Relaxed structures: Hf5In3

Films of Hf5In3 with (110) faces were cut to different thicknesses. Each has the bulk's composition, and bare surfaces. Indices refer to the conventional cell of the ordered crystal (P4/mmm). On the cubic axes of the simpler crystal in which In and Hf aren't told apart, (110) is of the type {100}. The in-plane lattice was held at the bulk's, and all atoms relaxed.

Hf5In3 (P4/mmm), relaxed in PBEsol:
{"group": "P4/mmm", "cell": {"a": 3.073, "c": 17.966}, "sites": [["Hf", "1a", 0, 0, 0], ["Hf", "2g", 0, 0, 0.2501], ["Hf", "2h", 0.5, 0.5, 0.371], ["In", "1b", 0, 0, 0.5], ["In", "2h", 0.5, 0.5, 0.1221]]}

The (110) surface of Hf5In3 (P4/mmm), 4.3 Å film, relaxed in r2SCAN:
16
Lattice="18.0115 0 0 0 4.4046 0 0 0 15.1732" pbc="T T F"
In 2.184 0 6.399
In 15.828 0 6.399
In 9.006 2.202 6.402
Hf 6.73 0 6.606
Hf 11.282 0 6.606
Hf 0 2.202 6.568
Hf 4.475 2.202 6.593
Hf 13.537 2.202 6.593
Hf 0 0 8.606
Hf 4.475 0 8.58
Hf 13.537 0 8.58
Hf 6.73 2.202 8.568
Hf 11.282 2.202 8.568
In 9.006 0 8.771
In 2.184 2.202 8.774
In 15.828 2.202 8.774

The (110) surface of Hf5In3 (P4/mmm), 4.3 Å film, relaxed in PBEsol:
16
Lattice="17.9655 0 0 0 4.346 0 0 0 15.1732" pbc="T T F"
In 2.186 0 6.409
In 15.78 0 6.409
In 8.983 2.173 6.416
Hf 6.701 0 6.604
Hf 11.264 0 6.604
Hf 0 2.173 6.58
Hf 4.482 2.173 6.599
Hf 13.484 2.173 6.599
Hf 0 0 8.593
Hf 4.482 0 8.575
Hf 13.484 0 8.575
Hf 6.701 2.173 8.569
Hf 11.264 2.173 8.569
In 8.983 0 8.757
In 2.186 2.173 8.764
In 15.78 2.173 8.764

The (110) surface of Hf5In3 (P4/mmm), 6.5 Å film, relaxed in r2SCAN:
24
Lattice="18.0115 0 0 0 4.4046 0 0 0 17.3463" pbc="T T F"
In 2.181 0 6.343
In 15.83 0 6.343
In 9.006 2.202 6.399
Hf 0 2.202 6.543
Hf 6.739 0 6.646
Hf 11.272 0 6.646
Hf 4.429 2.202 6.632
Hf 13.583 2.202 6.632
Hf 0 0 8.673
Hf 4.47 0 8.673
In 9.006 0 8.673
Hf 13.541 0 8.673
In 2.157 2.202 8.673
Hf 6.629 2.202 8.673
Hf 11.382 2.202 8.673
In 15.854 2.202 8.673
Hf 6.739 0 10.7
Hf 11.272 0 10.7
Hf 4.429 2.202 10.714
Hf 13.583 2.202 10.714
Hf 0 2.202 10.803
In 9.006 2.202 10.947
In 2.181 0 11.004
In 15.83 0 11.004

The (110) surface of Hf5In3 (P4/mmm), 6.5 Å film, relaxed in PBEsol:
24
Lattice="17.9655 0 0 0 4.346 0 0 0 17.3463" pbc="T T F"
In 2.184 0 6.378
In 15.782 0 6.378
In 8.983 2.173 6.42
Hf 0 2.173 6.574
Hf 6.712 0 6.655
Hf 11.253 0 6.655
Hf 4.446 2.173 6.656
Hf 13.519 2.173 6.656
Hf 0 0 8.673
Hf 4.454 0 8.673
In 8.983 0 8.673
Hf 13.512 0 8.673
In 2.164 2.173 8.673
Hf 6.635 2.173 8.673
Hf 11.33 2.173 8.673
In 15.802 2.173 8.673
Hf 6.712 0 10.691
Hf 11.253 0 10.691
Hf 4.446 2.173 10.69
Hf 13.519 2.173 10.69
Hf 0 2.173 10.773
In 8.983 2.173 10.926
In 2.184 0 10.968
In 15.782 0 10.968

The (110) surface of Hf5In3 (P4/mmm), 8.7 Å film, relaxed in r2SCAN:
32
Lattice="18.0115 0 0 0 4.4046 0 0 0 19.5195" pbc="T T F"
In 2.176 0 6.341
In 15.836 0 6.341
In 9.006 2.202 6.401
Hf 6.739 0 6.648
Hf 11.272 0 6.648
Hf 0 2.202 6.553
Hf 4.443 2.202 6.581
Hf 13.568 2.202 6.581
Hf 4.468 0 8.64
Hf 13.544 0 8.64
In 2.185 2.202 8.635
In 15.826 2.202 8.635
Hf 0 0 8.678
In 9.006 0 8.664
Hf 6.637 2.202 8.675
Hf 11.375 2.202 8.675
Hf 6.637 0 10.845
Hf 11.375 0 10.845
Hf 0 2.202 10.842
In 2.185 0 10.884
In 15.826 0 10.884
Hf 4.468 2.202 10.88
In 9.006 2.202 10.855
Hf 13.544 2.202 10.88
Hf 4.443 0 12.938
Hf 13.568 0 12.938
Hf 6.739 2.202 12.871
Hf 11.272 2.202 12.871
Hf 0 0 12.966
In 9.006 0 13.119
In 2.176 2.202 13.179
In 15.836 2.202 13.179

The (110) surface of Hf5In3 (P4/mmm), 8.7 Å film, relaxed in PBEsol:
32
Lattice="17.9655 0 0 0 4.346 0 0 0 19.5195" pbc="T T F"
In 2.174 0 6.384
In 15.791 0 6.384
In 8.983 2.173 6.428
Hf 0 2.173 6.588
Hf 4.444 2.173 6.619
Hf 13.522 2.173 6.619
Hf 6.715 0 6.676
Hf 11.25 0 6.676
In 2.185 2.173 8.648
In 15.78 2.173 8.648
Hf 0 0 8.687
Hf 4.46 0 8.651
In 8.983 0 8.668
Hf 13.506 0 8.651
Hf 6.634 2.173 8.682
Hf 11.332 2.173 8.682
Hf 6.634 0 10.837
Hf 11.332 0 10.837
Hf 0 2.173 10.833
In 2.185 0 10.871
In 15.78 0 10.871
Hf 4.46 2.173 10.869
In 8.983 2.173 10.852
Hf 13.506 2.173 10.869
Hf 6.715 2.173 12.843
Hf 11.25 2.173 12.843
Hf 0 0 12.931
Hf 4.444 0 12.9
Hf 13.522 0 12.9
In 8.983 0 13.092
In 2.174 2.173 13.136
In 15.791 2.173 13.136

The (110) surface of Hf5In3 (P4/mmm), 10.9 Å film, relaxed in r2SCAN:
40
Lattice="18.0115 0 0 0 4.4046 0 0 0 21.6927" pbc="T T F"
In 2.181 0 6.327
In 15.83 0 6.327
In 9.006 2.202 6.405
Hf 0 2.202 6.536
Hf 6.744 0 6.634
Hf 11.267 0 6.634
Hf 4.459 2.202 6.577
Hf 13.552 2.202 6.577
Hf 4.485 0 8.643
Hf 13.527 0 8.643
In 2.186 2.202 8.614
In 15.825 2.202 8.614
Hf 0 0 8.667
In 9.006 0 8.676
Hf 6.653 2.202 8.682
Hf 11.359 2.202 8.682
In 2.195 0 10.846
Hf 6.667 0 10.846
Hf 11.344 0 10.846
In 15.816 0 10.846
Hf 0 2.202 10.846
Hf 4.475 2.202 10.846
In 9.006 2.202 10.846
Hf 13.537 2.202 10.846
Hf 0 0 13.025
In 9.006 0 13.017
Hf 6.653 2.202 13.01
Hf 11.359 2.202 13.01
Hf 4.485 0 13.05
Hf 13.527 0 13.05
In 2.186 2.202 13.079
In 15.825 2.202 13.079
Hf 6.744 0 15.059
Hf 11.267 0 15.059
Hf 4.459 2.202 15.116
Hf 13.552 2.202 15.116
Hf 0 2.202 15.157
In 9.006 2.202 15.287
In 2.181 0 15.366
In 15.83 0 15.366

The (110) surface of Hf5In3 (P4/mmm), 10.9 Å film, relaxed in PBEsol:
40
Lattice="17.9655 0 0 0 4.346 0 0 0 21.6927" pbc="T T F"
In 2.181 0 6.381
In 15.784 0 6.381
In 8.983 2.173 6.451
Hf 0 2.173 6.58
Hf 4.458 2.173 6.63
Hf 13.507 2.173 6.63
Hf 6.714 0 6.684
Hf 11.251 0 6.684
In 2.184 2.173 8.642
In 15.782 2.173 8.642
Hf 0 0 8.685
Hf 4.468 0 8.673
In 8.983 0 8.694
Hf 13.497 0 8.673
Hf 6.643 2.173 8.711
Hf 11.322 2.173 8.711
In 2.189 0 10.846
Hf 6.664 0 10.846
Hf 11.301 0 10.846
In 15.777 0 10.846
Hf 0 2.173 10.846
Hf 4.455 2.173 10.846
In 8.983 2.173 10.846
Hf 13.51 2.173 10.846
Hf 0 0 13.008
Hf 4.468 0 13.02
In 8.983 0 12.998
Hf 13.497 0 13.02
Hf 6.643 2.173 12.982
Hf 11.322 2.173 12.982
In 2.184 2.173 13.051
In 15.782 2.173 13.051
Hf 6.714 0 15.009
Hf 11.251 0 15.009
Hf 0 2.173 15.113
Hf 4.458 2.173 15.063
Hf 13.507 2.173 15.063
In 8.983 2.173 15.242
In 2.181 0 15.312
In 15.784 0 15.312
